Computed properties of Mn2SbBi (R-3m)

Mn2SbBi was derived from Sc2SbBi (R-3m) by replacing Sc by Mn.

Method
r2SCAN: meta-GGA DFT (our DFT code), gave the structure
HSE06: hybrid DFT (our DFT code), relaxed for itself
PBEsol: plane-wave DFT (our DFT code), relaxed for itself
PBEsol+SOC: plane-wave DFT (VASP), at the r2SCAN geometry

Computing times, on virtual CPUs of a shared AMD EPYC server
Method | k-points | One run
r2SCAN (our DFT code) | 10×10×10 | 1.9 min on 1 CPU
PBEsol (our DFT code) | 10×10×10 | 53 s on 1 CPU
PBEsol+SOC (VASP) | 10×10×10 | not given
rSCAN (VASP) | 10×10×10 | not given
HSE06 (our DFT code) | 8×8×8 | 54 s on 8 CPUs
PBEsol+DMFT (w2dynamics) | 10×10×10 | not given
One run is the wall time to compute the 4-atom cell from scratch, at fixed geometry with those k-points, plus any analysis of its bands, orbitals and charges, which differs between methods. DMFT's k-points and times are for primitive cells, which can have fewer atoms, and one run covers its bands and all the iterations of its loop.

r2SCAN tends to overstate a metal's moments. The formation energy's elemental references include antiferromagnetic fcc Mn. HSE06 tends to make a metal's bands too wide and its moments too large, so a GGA is often nearer to measurement. The density of states is a broadened average over interpolated bands, and can be 20% or more from the value at the Fermi level itself. Bulk Mn2SbBi was computed with parallel spins. At its relaxed geometry under PBEsol, the lower of two antiparallel starts ends about 40 meV per magnetic atom higher, and no other order was tried.

Properties
Formation energy (eV/atom): r2SCAN gives −0.078, HSE06 gives −0.108, PBEsol gives 0.324
Spin moment per atom (μB): r2SCAN gives 2.03, HSE06 gives 2.05, PBEsol gives 1.87, PBEsol+SOC gives 1.97
Volume per atom (Å³): r2SCAN gives 23.51, HSE06 gives 24.15, PBEsol gives 21.47
Bulk modulus (GPa): r2SCAN gives 61, PBEsol gives 63
Density of states at E_F (states/eV per atom): r2SCAN gives 0.28, HSE06 gives 0.26, PBEsol gives 0.56, PBEsol+SOC gives 0.49
Shear modulus (GPa): r2SCAN gives 25, PBEsol gives 26
Debye temperature from elasticity (K): r2SCAN gives 209, PBEsol gives 209

It has no band gap in r2SCAN, and the states at the Fermi level are mainly Bi p and Sb p. It has none in HSE06 either. Dynamical mean-field theory (PBEsol+DMFT in w2dynamics; U = 6 eV and J = 0.76 eV on Mn d; a static U of 2 eV on Sb p) describes the paramagnet at 600 K. Such results depend on U and J, and some true Mott insulators stay metals. The paramagnet is a bad metal, in which d electrons of Mn scatter too strongly to form quasiparticles, so it has no mass enhancement. It has unscreened d moments of up to 3.7 μB.

Stability
At 0 K, PBEsol finds no imaginary vibration at the zone centre.

Structure
The crystal is trigonal (R-3m). Its primitive cell in extended XYZ format, in Å:
4
Lattice="2.0296 3.5154 0 -2.0296 3.5154 0 0 -2.3436 6.5914" pbc="T T T"
Mn 0 0 4.856
Mn 0 4.687 1.736
Sb 0 2.344 3.296
Bi 0 0 0